Relaxed structures: Ti4SnBiN2

One point defect at a time was put into Ti4SnBiN2: N vacancy; Ti vacancy (site 1 of 2); Bi vacancy. The perfect cell has 32 atoms. Its lattice was held, and the atoms relaxed.

Ti4SnBiN2 (P-6m2), relaxed in PBEsol:
{"group": "P-6m2", "cell": {"a": 3.209, "c": 13.131}, "sites": [["Bi", "1d", "1/3", "2/3", 0.5], ["N", "2i", "2/3", "1/3", 0.2495], ["Sn", "1a", 0, 0, 0], ["Ti", "2g", 0, 0, 0.3237], ["Ti", "2h", "1/3", "2/3", 0.173]]}

Ti4SnBiN2 (P-6m2), relaxed in r2SCAN+rVV10:
{"group": "P-6m2", "cell": {"a": 3.23, "c": 13.141}, "sites": [["Bi", "1d", "1/3", "2/3", 0.5], ["N", "2i", "2/3", "1/3", 0.25], ["Sn", "1a", 0, 0, 0], ["Ti", "2g", 0, 0, 0.3242], ["Ti", "2h", "1/3", "2/3", 0.1731]]}

A neutral N vacancy in Ti4SnBiN2 (P-6m2), 32-atom cell, relaxed in r2SCAN:
{"group": "P3m1", "cell": {"a": 6.479, "c": 13.191}, "sites": [["Bi", "1b", "1/3", "2/3", 0.4988], ["Bi", "3d", 0.3332, 0.1666, 0.501], ["N", "1a", 0, 0, 0.7502], ["N", "3d", 0.0002, 0.5001, 0.75], ["N", "3d", 0.0015, 0.5008, 0.2501], ["Sn", "1c", "2/3", "1/3", 0.9999], ["Sn", "3d", 0.1661, 0.3321, 0.9996], ["Ti", "1b", "1/3", "2/3", 0.171], ["Ti", "1b", "1/3", "2/3", 0.825], ["Ti", "1c", "2/3", "1/3", 0.3257], ["Ti", "1c", "2/3", "1/3", 0.6772], ["Ti", "3d", 0.1662, 0.3325, 0.6754], ["Ti", "3d", 0.1689, 0.3377, 0.3265], ["Ti", "3d", 0.3329, 0.1664, 0.8268], ["Ti", "3d", 0.3434, 0.1717, 0.1715]]}

A neutral N vacancy in Ti4SnBiN2 (P-6m2), 32-atom cell, relaxed in PBEsol:
{"group": "P3m1", "cell": {"a": 6.417, "c": 13.131}, "sites": [["Bi", "1c", "2/3", "1/3", 0.4997], ["Bi", "3d", 0.1668, 0.3337, 0.5005], ["N", "1b", "1/3", "2/3", 0.7506], ["N", "3d", 0.3336, 0.1668, 0.7505], ["N", "3d", 0.3341, 0.1671, 0.2495], ["Sn", "1a", 0, 0, 0.9994], ["Sn", "3d", 0.0011, 0.5006, 0.9997], ["Ti", "1a", 0, 0, 0.3255], ["Ti", "1a", 0, 0, 0.6769], ["Ti", "1c", "2/3", "1/3", 0.1709], ["Ti", "1c", "2/3", "1/3", 0.8257], ["Ti", "3d", 0.0008, 0.5004, 0.6754], ["Ti", "3d", 0.1614, 0.3227, 0.171], ["Ti", "3d", 0.1669, 0.3338, 0.8271], ["Ti", "3d", 0.504, 0.008, 0.3267]]}

A neutral N vacancy in Ti4SnBiN2 (P-6m2), 32-atom cell, relaxed in r2SCAN+rVV10:
{"group": "P3m1", "cell": {"a": 6.46, "c": 13.141}, "sites": [["Bi", "1b", "1/3", "2/3", 0.4989], ["Bi", "3d", 0.3333, 0.1667, 0.501], ["N", "1a", 0, 0, 0.7501], ["N", "3d", 0.0003, 0.5001, 0.75], ["N", "3d", 0.0015, 0.5008, 0.2502], ["Sn", "1c", "2/3", "1/3", 0.9999], ["Sn", "3d", 0.1661, 0.3322, 0.9995], ["Ti", "1b", "1/3", "2/3", 0.1708], ["Ti", "1b", "1/3", "2/3", 0.8254], ["Ti", "1c", "2/3", "1/3", 0.3263], ["Ti", "1c", "2/3", "1/3", 0.6767], ["Ti", "3d", 0.1663, 0.3325, 0.6748], ["Ti", "3d", 0.1686, 0.3371, 0.327], ["Ti", "3d", 0.3329, 0.1665, 0.8271], ["Ti", "3d", 0.3428, 0.1714, 0.1712]]}

A neutral Ti vacancy (site 1 of 2) in Ti4SnBiN2 (P-6m2), 32-atom cell, relaxed in r2SCAN:
{"group": "P3m1", "cell": {"a": 6.479, "c": 13.191}, "sites": [["Bi", "1c", "2/3", "1/3", 0.4984], ["Bi", "3d", 0.1655, 0.331, 0.4997], ["N", "1b", "1/3", "2/3", 0.254], ["N", "1b", "1/3", "2/3", 0.7513], ["N", "3d", 0.3329, 0.1665, 0.7503], ["N", "3d", 0.348, 0.174, 0.2464], ["Sn", "1a", 0, 0, 0.0005], ["Sn", "3d", 0.005, 0.5025, 0.0003], ["Ti", "1a", 0, 0, 0.674], ["Ti", "1c", "2/3", "1/3", 0.164], ["Ti", "1c", "2/3", "1/3", 0.8271], ["Ti", "3d", 0.0021, 0.501, 0.6773], ["Ti", "3d", 0.1605, 0.3211, 0.1777], ["Ti", "3d", 0.1664, 0.3328, 0.8265], ["Ti", "3d", 0.5031, 0.0063, 0.324]]}

A neutral Ti vacancy (site 1 of 2) in Ti4SnBiN2 (P-6m2), 32-atom cell, relaxed in PBEsol:
{"group": "P3m1", "cell": {"a": 6.417, "c": 13.131}, "sites": [["Bi", "1c", "2/3", "1/3", 0.4991], ["Bi", "3d", 0.1654, 0.3307, 0.4989], ["N", "1b", "1/3", "2/3", 0.2534], ["N", "1b", "1/3", "2/3", 0.7516], ["N", "3d", 0.3329, 0.1665, 0.7507], ["N", "3d", 0.345, 0.1725, 0.2468], ["Sn", "1a", 0, 0, 0.0006], ["Sn", "3d", 0.0042, 0.5021, 0.0003], ["Ti", "1a", 0, 0, 0.6742], ["Ti", "1c", "2/3", "1/3", 0.1646], ["Ti", "1c", "2/3", "1/3", 0.8273], ["Ti", "3d", 0.0019, 0.501, 0.6771], ["Ti", "3d", 0.1613, 0.3225, 0.1772], ["Ti", "3d", 0.1664, 0.3328, 0.827], ["Ti", "3d", 0.5033, 0.0066, 0.3237]]}

A neutral Ti vacancy (site 1 of 2) in Ti4SnBiN2 (P-6m2), 32-atom cell, relaxed in r2SCAN+rVV10:
{"group": "P3m1", "cell": {"a": 6.46, "c": 13.141}, "sites": [["Bi", "1c", "2/3", "1/3", 0.4987], ["Bi", "3d", 0.1653, 0.3307, 0.4993], ["N", "1b", "1/3", "2/3", 0.2541], ["N", "1b", "1/3", "2/3", 0.7511], ["N", "3d", 0.333, 0.1665, 0.7502], ["N", "3d", 0.3472, 0.1736, 0.2468], ["Sn", "1a", 0, 0, 0.0005], ["Sn", "3d", 0.005, 0.5025, 0.0003], ["Ti", "1a", 0, 0, 0.6734], ["Ti", "1c", "2/3", "1/3", 0.164], ["Ti", "1c", "2/3", "1/3", 0.8274], ["Ti", "3d", 0.002, 0.501, 0.6766], ["Ti", "3d", 0.1607, 0.3213, 0.1775], ["Ti", "3d", 0.1664, 0.3327, 0.8267], ["Ti", "3d", 0.5031, 0.0062, 0.3246]]}

A neutral Bi vacancy in Ti4SnBiN2 (P-6m2), 32-atom cell, relaxed in r2SCAN:
{"group": "P-6m2", "cell": {"a": 6.479, "c": 13.191}, "sites": [["Bi", "3k", 0.5, 0.0001, 0.5], ["N", "2i", "2/3", "1/3", 0.2516], ["N", "6n", 0.1671, 0.3342, 0.2497], ["Sn", "1c", "1/3", "2/3", 0], ["Sn", "3j", 0.3318, 0.1659, 0], ["Ti", "2g", 0, 0, 0.1748], ["Ti", "2h", "1/3", "2/3", 0.3233], ["Ti", "6n", 0.3334, 0.1667, 0.3232], ["Ti", "6n", 0.5004, 0.0009, 0.1724]]}

A neutral Bi vacancy in Ti4SnBiN2 (P-6m2), 32-atom cell, relaxed in PBEsol:
{"group": "P-6m2", "cell": {"a": 6.417, "c": 13.131}, "sites": [["Bi", "3k", 0.1668, 0.3335, 0.5], ["N", "2h", "1/3", "2/3", 0.251], ["N", "6n", 0.3333, 0.1667, 0.2495], ["Sn", "1a", 0, 0, 0], ["Sn", "3j", 0.5005, 0.0011, 0], ["Ti", "2g", 0, 0, 0.3235], ["Ti", "2i", "2/3", "1/3", 0.174], ["Ti", "6n", 0.0005, 0.5003, 0.3236], ["Ti", "6n", 0.1669, 0.3339, 0.1723]]}

A neutral Bi vacancy in Ti4SnBiN2 (P-6m2), 32-atom cell, relaxed in r2SCAN+rVV10:
{"group": "P-6m2", "cell": {"a": 6.46, "c": 13.141}, "sites": [["Bi", "3k", 0.1666, 0.3333, 0.5], ["N", "2h", "1/3", "2/3", 0.2519], ["N", "6n", 0.3326, 0.1663, 0.2498], ["Sn", "1a", 0, 0, 0], ["Sn", "3j", 0.5007, 0.0013, 0], ["Ti", "2g", 0, 0, 0.3239], ["Ti", "2i", "2/3", "1/3", 0.1743], ["Ti", "6n", 0.1672, 0.3343, 0.1722], ["Ti", "6n", 0.5003, 0.0005, 0.3241]]}
